MgNi2P (Pnma)

The starting structure is Materials Project mp-17942.

VASP relaxed the atoms and the lattice in PBE, with PBE PAW potentials (Mg, P, Ni_pv), a 520 eV cutoff, Gaussian smearing of 0.1 eV and 4×4×5 k-points along the computed cell's own vectors. The spins are collinear and spin–orbit coupling is left out, so no moment has an orbital part. An atom's moment is the part within a sphere round it, so the atoms' moments needn't add up to the cell's.

Computing times, on virtual CPUs of a shared server
Method | k-points | Work | Runs | Total CPU time
PBE (VASP) | 4×4×5 | 1 cell of 16 atoms, relaxed | 5 | 75 min
A total includes any relaxation, mostly from another method's geometry, and further runs for band edges, spin states, other properties or references, whose cells and meshes can differ.

The PBE formation energy is against the pure elements, each relaxed by the same method, and has no fitted corrections. In a test on known compounds, such values lay typically 0.05 eV per atom from measured enthalpies, and over 0.18 in one case of ten. It doesn't show whether the crystal is stable against other compounds.

Property | Method and value
Net spin moment of the 16-atom cell | PBE gives 0.00 μB
Formation energy | PBE gives −0.574 eV/atom
Volume | PBE gives 12.80 Å³ per atom

In PBE the state given has no atom with a moment of 0.1 μB or more, and no gap or one of under 0.1 eV. Its spins started with sizes of 1.5 μB on Ni. The crystal was first relaxed from a start with parallel spins, and two other patterns of signs were then tried at that geometry. Both ended with much the same moments as the first. An order that wasn't tried may lie lower. The relaxation kept the symmetry of the atoms and their starting spins. Any distortions of under 0.02 Å were then averaged out.

The crystal is orthorhombic, Pnma (No. 62), with a = 6.442 Å, b = 6.346 Å, c = 5.010 Å. These and the sites are of the conventional cell, and the computed one has 16 atoms.

Element | Site | Position | Spin moment in PBE (μB)
Mg | 4c | 0.0188, 3/4, 0.3737 | 0.00
P | 4c | 0.1256, 1/4, 0.1233 | 0.00
Ni | 8d | 0.3248, 0.0529, 0.4005 | 0.00